Relaxed structures: LaTe

In LaTe, every La atom was replaced by Lu or Pb. Each began in the structure of LaTe, and the atoms and the lattice relaxed within its symmetry.

LuTe (Fm-3m), unstable to distortion according to a learned potential, relaxed in PBEsol (GPAW):
{"group": "Fm-3m", "cell": {"a": 5.949}, "sites": [["Lu", "4a", 0, 0, 0], ["Te", "4b", 0, 0, 0.5]]}

LuTe (Fm-3m), held on the lattice of LaTe, relaxed in PBEsol (GPAW):
{"group": "Fm-3m", "cell": {"a": 6.389}, "sites": [["Lu", "4a", 0, 0, 0], ["Te", "4b", 0, 0, 0.5]]}

LuTe (Fm-3m), held on the lattice of LaTe, relaxed in PBE (CP2K):
{"group": "Fm-3m", "cell": {"a": 6.504}, "sites": [["Lu", "4a", 0, 0, 0], ["Te", "4b", 0, 0, 0.5]]}
